ScTi2N3 (P-3m1)

ScTi2N3 was built from ScHf2N3 (P-3m1) by replacing Hf by Ti.

The geometry is from r2SCAN (500 eV cutoff) under symmetry constraints. Values from PBEsol follow a separate relaxation.

Computing times, on virtual CPUs of a shared AMD EPYC server
Method | k-points | One run
r2SCAN | 14×14×5 | 36 s on 1 CPU
PBEsol | 14×14×5 | 26 s on 1 CPU
r2SCAN+SOC | 14×14×5 | 79 s on 2 CPUs
HSE06 | 11×11×4 | 68 s on 2 CPUs
HISS+SOC | 11×11×4 | 2.7 min on 12 CPUs
PBEsol+DMFT (w2dynamics) | 20×20×8 | not given
One run is the wall time to compute the 6-atom cell from scratch, at fixed geometry with those k-points, plus any analysis of its bands, orbitals and charges, which differs between methods. DMFT's k-points and times are for primitive cells, which can have fewer atoms, and one run covers its bands and all the iterations of its loop.

The plasma energy is the unscreened one, from the bands' slopes on the Fermi surface, which was sampled on a fine grid of its own, and not on the k-mesh. It is not the plasmon's energy, which is shifted by transitions between bands. Among metals that have been measured, Drude fits to optical data mostly come within 10% of such values for simple and noble metals. They are up to about 40% lower for transition metals and their compounds, and lower still for strongly correlated ones. The mean over directions is a root mean square. The resistivity is only the part that phonons cause in a perfect, ordered crystal, by the Boltzmann equation with harmonic phonons and no thermal expansion. In tests, half of 74 compounds measured 1.1 to 2 times r2SCAN's value, or 1.2 to 2.1 times PBEsol's, in part from their defects. A quarter measured more, carbides often several times as much, and a few about a third less than was computed. The mean over directions is the inverse of the mean conductivity, and is near a polycrystal's value.

data_ScTi2N3
_symmetry_space_group_name_H-M 'P-3m1'
_symmetry_Int_Tables_number 164
_cell_length_a 3.051
_cell_length_b 3.051
_cell_length_c 7.459
_cell_angle_alpha 90
_cell_angle_beta 90
_cell_angle_gamma 120
loop_
_atom_site_label
_atom_site_fract_x
_atom_site_fract_y
_atom_site_fract_z
N1 0 0 0.5
N2 0.6667 0.3333 0.1778
Sc1 0 0 0
Ti1 0.3333 0.6667 0.3411

Property | Method and value
Formation energy (eV/atom) | r2SCAN gives −2.037, PBEsol gives −1.986
Volume per atom (Å³) | r2SCAN gives 10.02, PBEsol gives 9.81
Resistivity from phonons at 300 K (mean over directions), in μΩ cm | PBEsol gives 21.2
Drude plasma energy (mean over directions), in eV | r2SCAN gives 5.10, PBEsol gives 5.27

It has no band gap in r2SCAN, and the states at the Fermi level are mainly Ti d. It has none in HSE06 or HISS+SOC either. Dynamical mean-field theory (PBEsol+DMFT in w2dynamics; U = 4.6 eV and J = 0.57 eV on Ti d; a static U of 6 eV on N p) describes the paramagnet at 600 K. Such results depend on U and J, and some true Mott insulators stay metals. The paramagnet is a Fermi liquid. It has a mass enhancement of 1.2 and no large unscreened d moment.

At 0 K, r2SCAN finds an imaginary vibration in a supercell of 864 atoms, which may only come from too few k-points, though PBEsol finds no imaginary vibration in a supercell of 300 atoms.